Relaxed structures: Ba6PtS5

Films of Ba6PtS5 with (010) faces were cut to different thicknesses. Each has the bulk's composition, and bare surfaces. Indices refer to the conventional cell of the ordered crystal (C2/m). The in-plane lattice was held at the bulk's, and all atoms relaxed.

Ba6PtS5 (C2/m), relaxed in r2SCAN+rVV10:
{"group": "C2/m", "cell": {"a": 7.818, "b": 13.541, "c": 7.818, "beta": 109.48}, "sites": [["Ba", "4i", 0.2498, 0, 0.75], ["Ba", "8j", 0.2497, 0.1666, 0.2495], ["Pt", "2a", 0, 0, 0], ["S", "2d", 0, 0.5, 0.5], ["S", "4g", 0, 0.3335, 0], ["S", "4h", 0, 0.1675, 0.5]]}

The (010) surface of Ba6PtS5 (C2/m), 6.7 Å film, relaxed in HSE06:
12
Lattice="7.8512 0.0004 0 -2.6178 7.402 0 0 0 17.4996" pbc="T T F"
S 0 0 6.578
Ba 5.228 1.842 6.612
S 2.617 3.701 6.578
Ba 0.006 5.561 6.612
S 3.926 0 8.75
Ba 1.306 1.852 8.75
Pt -1.309 3.701 8.75
Ba 3.927 5.55 8.75
S 0 0 10.922
Ba 5.228 1.842 10.887
S 2.617 3.701 10.922
Ba 0.006 5.561 10.887

The (010) surface of Ba6PtS5 (C2/m), 6.7 Å film, relaxed in PBEsol:
12
Lattice="7.7436 0.0001 0 -2.5822 7.3002 0 0 0 17.4996" pbc="T T F"
S 0 0 6.604
Ba 5.161 1.823 6.64
S 2.581 3.65 6.604
Ba 0.001 5.477 6.64
S 3.872 0 8.75
Ba 1.276 1.835 8.75
Pt -1.291 3.65 8.75
Ba 3.886 5.465 8.75
S 0 0 10.896
Ba 5.161 1.823 10.86
S 2.581 3.65 10.896
Ba 0.001 5.477 10.86

The (010) surface of Ba6PtS5 (C2/m), 6.7 Å film, relaxed in r2SCAN:
12
Lattice="7.8626 0.0004 0 -2.6216 7.4127 0 0 0 17.4996" pbc="T T F"
S 0 0 6.573
Ba 5.239 1.85 6.607
S 2.62 3.707 6.573
Ba 0.002 5.563 6.607
S 3.931 0 8.75
Ba 1.304 1.858 8.75
Pt -1.311 3.706 8.75
Ba 3.937 5.555 8.75
S 0 0 10.927
Ba 5.239 1.85 10.893
S 2.62 3.707 10.927
Ba 0.002 5.563 10.893

The (010) surface of Ba6PtS5 (C2/m), 6.7 Å film, relaxed in r2SCAN+rVV10:
12
Lattice="7.8175 0.0002 0 -2.6067 7.3701 0 0 0 17.4996" pbc="T T F"
S 0 0 6.575
Ba 5.21 1.841 6.608
S 2.605 3.685 6.575
Ba 0.001 5.53 6.608
S 3.909 0 8.75
Ba 1.294 1.849 8.75
Pt -1.303 3.685 8.75
Ba 3.917 5.522 8.75
S 0 0 10.925
Ba 5.21 1.841 10.892
S 2.605 3.685 10.925
Ba 0.001 5.53 10.892

The (010) surface of Ba6PtS5 (C2/m), 13.4 Å film, relaxed in HSE06:
24
Lattice="7.8511 0.0004 0 -2.6178 7.4021 0 0 0 24.2059" pbc="T T F"
S 0 0 6.564
Ba 5.237 1.858 6.578
S 2.617 3.701 6.565
Ba -0.004 5.545 6.578
S 3.926 0 8.611
Ba 1.312 1.846 8.605
Pt -1.309 3.701 8.605
Ba 3.921 5.556 8.605
S 0 0 11.035
Ba 5.23 1.829 11.016
S 2.617 3.701 11.032
Ba 0.004 5.574 11.016
S 3.926 0 13.174
Ba 1.313 1.873 13.19
S -1.309 3.701 13.171
Ba 3.921 5.53 13.19
Pt 0 0 15.6
Ba 5.23 1.855 15.601
S 2.617 3.701 15.594
Ba 0.003 5.547 15.601
S 3.926 0 17.641
Ba 1.305 1.844 17.628
S -1.309 3.701 17.642
Ba 3.929 5.559 17.628

The (010) surface of Ba6PtS5 (C2/m), 13.4 Å film, relaxed in PBEsol:
24
Lattice="7.7436 0.0001 0 -2.5822 7.3002 0 0 0 24.2059" pbc="T T F"
S 0 0 6.647
Ba 5.17 1.838 6.647
S 2.581 3.65 6.649
Ba -0.009 5.462 6.647
S 3.872 0 8.657
Ba 1.282 1.829 8.676
Pt -1.291 3.65 8.664
Ba 3.88 5.471 8.676
Ba 5.161 1.812 11.006
Ba 0 5.488 11.006
S 0 0 11.054
S 2.581 3.65 11.062
S 3.872 0 13.144
Ba 1.292 1.838 13.199
S -1.291 3.65 13.152
Ba 3.87 5.462 13.199
Pt 0 0 15.542
Ba 5.171 1.821 15.529
S 2.581 3.65 15.549
Ba -0.009 5.479 15.529
S 3.872 0 17.557
Ba 1.282 1.812 17.559
S -1.291 3.65 17.559
Ba 3.879 5.488 17.559

The (010) surface of Ba6PtS5 (C2/m), 13.4 Å film, relaxed in r2SCAN:
24
Lattice="7.8626 0.0004 0 -2.6216 7.4127 0 0 0 24.2059" pbc="T T F"
S 0 0 6.558
Ba 5.249 1.866 6.569
S 2.62 3.707 6.56
Ba -0.008 5.547 6.569
S 3.931 0 8.613
Ba 1.308 1.853 8.613
Pt -1.311 3.706 8.609
Ba 3.933 5.56 8.613
S 0 0 11.031
Ba 5.239 1.837 11.001
S 2.62 3.707 11.032
Ba 0.002 5.576 11.001
S 3.931 0 13.174
Ba 1.313 1.87 13.205
S -1.311 3.706 13.175
Ba 3.928 5.543 13.205
Pt 0 0 15.597
Ba 5.244 1.854 15.593
S 2.62 3.707 15.593
Ba -0.003 5.559 15.593
S 3.931 0 17.646
Ba 1.303 1.841 17.637
S -1.311 3.706 17.648
Ba 3.938 5.572 17.637

The (010) surface of Ba6PtS5 (C2/m), 13.4 Å film, relaxed in r2SCAN+rVV10:
24
Lattice="7.8174 0.0002 0 -2.6067 7.3702 0 0 0 24.2059" pbc="T T F"
S 0 0 6.581
Ba 5.22 1.855 6.587
S 2.605 3.685 6.583
Ba -0.009 5.515 6.587
S 3.909 0 8.634
Ba 1.298 1.844 8.642
Pt -1.303 3.685 8.64
Ba 3.912 5.526 8.642
S 0 0 11.034
Ba 5.209 1.829 10.998
S 2.605 3.685 11.037
Ba 0.002 5.541 10.998
S 3.909 0 13.169
Ba 1.305 1.856 13.208
S -1.303 3.685 13.172
Ba 3.906 5.515 13.208
Pt 0 0 15.566
Ba 5.216 1.841 15.564
S 2.605 3.685 15.572
Ba -0.005 5.529 15.564
S 3.909 0 17.623
Ba 1.295 1.83 17.619
S -1.303 3.685 17.625
Ba 3.916 5.541 17.619

The (010) surface of Ba6PtS5 (C2/m), 20.1 Å film, relaxed in HSE06:
36
Lattice="7.8511 0.0004 0 -2.6178 7.4021 0 0 0 30.9121" pbc="T T F"
S 0 0 6.511
Ba 5.237 1.856 6.534
S 2.617 3.701 6.512
Ba -0.004 5.547 6.534
S 3.926 0 8.579
Ba 1.312 1.847 8.562
Pt -1.309 3.701 8.569
Ba 3.921 5.555 8.562
S 0 0 10.956
Ba 5.226 1.833 10.959
S 2.617 3.701 10.966
Ba 0.008 5.57 10.959
S 3.926 0 13.17
Ba 1.305 1.857 13.171
S -1.309 3.701 13.171
Ba 3.929 5.545 13.171
Pt 0 0 15.456
Ba 5.226 1.859 15.456
S 2.617 3.701 15.456
Ba 0.007 5.543 15.456
S 3.926 0 17.742
Ba 1.305 1.857 17.741
S -1.309 3.701 17.742
Ba 3.929 5.545 17.741
S 2.617 3.701 19.946
S 0 0 19.956
Ba 5.226 1.833 19.953
Ba 0.008 5.57 19.953
S 3.926 0 22.334
Ba 1.312 1.847 22.35
Pt -1.309 3.701 22.343
Ba 3.921 5.555 22.35
S 0 0 24.401
Ba 5.237 1.856 24.378
S 2.617 3.701 24.4
Ba -0.004 5.547 24.378

The (010) surface of Ba6PtS5 (C2/m), 20.1 Å film, relaxed in PBEsol:
36
Lattice="7.7436 0.0001 0 -2.5822 7.3002 0 0 0 30.9121" pbc="T T F"
S 0 0 6.637
S 2.581 3.65 6.638
Ba 5.17 1.836 6.651
Ba -0.009 5.464 6.651
S 3.872 0 8.673
Ba 1.282 1.83 8.675
Pt -1.291 3.65 8.676
Ba 3.879 5.47 8.675
S 0 0 11.019
Ba 5.157 1.817 11.003
S 2.581 3.65 11.037
Ba 0.004 5.484 11.003
S 3.872 0 13.193
Ba 1.284 1.824 13.216
S -1.291 3.65 13.203
Ba 3.878 5.476 13.216
Pt 0 0 15.456
Ba 5.167 1.824 15.456
S 2.581 3.65 15.456
Ba -0.005 5.476 15.456
S 3.872 0 17.719
Ba 1.284 1.824 17.696
S -1.291 3.65 17.709
Ba 3.878 5.476 17.696
S 0 0 19.893
Ba 5.157 1.817 19.909
S 2.581 3.65 19.875
Ba 0.004 5.484 19.909
S 3.872 0 22.239
Ba 1.282 1.83 22.237
Pt -1.291 3.65 22.237
Ba 3.879 5.47 22.237
S 0 0 24.275
Ba 5.17 1.836 24.261
S 2.581 3.65 24.274
Ba -0.009 5.464 24.261

The (010) surface of Ba6PtS5 (C2/m), 20.1 Å film, relaxed in r2SCAN:
36
Lattice="7.8626 0.0004 0 -2.6216 7.4127 0 0 0 30.9121" pbc="T T F"
S 0 0 6.5
Ba 5.249 1.864 6.52
S 2.62 3.707 6.5
Ba -0.008 5.549 6.52
S 3.931 0 8.574
Ba 1.309 1.854 8.563
Pt -1.311 3.706 8.568
Ba 3.932 5.559 8.563
S 0 0 10.948
Ba 5.235 1.841 10.942
Ba 0.006 5.572 10.942
S 2.62 3.707 10.961
S 3.931 0 13.165
Ba 1.305 1.855 13.176
S -1.311 3.706 13.168
Ba 3.936 5.558 13.176
Pt 0 0 15.456
Ba 5.242 1.856 15.456
S 2.62 3.707 15.456
Ba -0.001 5.557 15.456
S 3.931 0 17.747
Ba 1.305 1.855 17.736
S -1.311 3.706 17.744
Ba 3.936 5.558 17.736
S 0 0 19.964
Ba 5.235 1.841 19.97
S 2.62 3.707 19.951
Ba 0.006 5.572 19.97
S 3.931 0 22.338
Ba 1.309 1.854 22.349
Pt -1.311 3.706 22.344
Ba 3.932 5.559 22.349
S 0 0 24.412
Ba 5.249 1.864 24.392
S 2.62 3.707 24.412
Ba -0.008 5.549 24.392

The (010) surface of Ba6PtS5 (C2/m), 20.1 Å film, relaxed in r2SCAN+rVV10:
36
Lattice="7.8174 0.0002 0 -2.6067 7.3702 0 0 0 30.9121" pbc="T T F"
S 0 0 6.541
S 2.605 3.685 6.541
Ba 5.219 1.854 6.557
Ba -0.009 5.517 6.557
S 3.909 0 8.615
Ba 1.299 1.845 8.609
Pt -1.303 3.685 8.617
Ba 3.912 5.525 8.609
S 0 0 10.971
Ba 5.206 1.833 10.961
S 2.605 3.685 10.985
Ba 0.004 5.537 10.961
S 3.909 0 13.178
Ba 1.297 1.843 13.193
S -1.303 3.685 13.183
Ba 3.913 5.528 13.193
Pt 0 0 15.456
Ba 5.214 1.843 15.456
S 2.605 3.685 15.456
Ba -0.003 5.527 15.456
S 3.909 0 17.734
Ba 1.297 1.843 17.719
S -1.303 3.685 17.729
Ba 3.913 5.528 17.719
S 0 0 19.941
S 2.605 3.685 19.927
Ba 5.206 1.833 19.951
Ba 0.004 5.537 19.951
S 3.909 0 22.297
Ba 1.299 1.845 22.303
Pt -1.303 3.685 22.295
Ba 3.912 5.525 22.303
S 0 0 24.372
Ba 5.219 1.854 24.355
S 2.605 3.685 24.371
Ba -0.009 5.517 24.355
